Relaxed structures: CsSnSbBr6

In CsSnSbBr6, every Sn atom was replaced by Ge or Pb. Each began in the structure of CsSnSbBr6, and the atoms and the lattice relaxed within its symmetry.

CsPbSbBr6 (P312), relaxed in PBEsol:
{"group": "P312", "cell": {"a": 7.516, "c": 7.865}, "sites": [["Br", "6l", 0.3824, 0.0206, 0.2864], ["Cs", "1a", 0, 0, 0], ["Pb", "1d", "1/3", "2/3", 0.5], ["Sb", "1f", "2/3", "1/3", 0.5]]}

CsGeSbBr6 (P312), held on the lattice of CsSnSbBr6, relaxed in r2SCAN:
{"group": "P312", "cell": {"a": 7.507, "c": 8.057}, "sites": [["Br", "6l", 0.3798, 0.0012, 0.2995], ["Cs", "1a", 0, 0, 0], ["Ge", "1d", "1/3", "2/3", 0.5], ["Sb", "1f", "2/3", "1/3", 0.5]]}

CsGeSbBr6 (P312), held on the lattice of CsSnSbBr6, relaxed in PBEsol:
{"group": "P312", "cell": {"a": 7.434, "c": 7.932}, "sites": [["Br", "6l", 0, 0.3807, 0.297], ["Cs", "1a", 0, 0, 0], ["Ge", "1d", "1/3", "2/3", 0.5], ["Sb", "1f", "2/3", "1/3", 0.5]]}
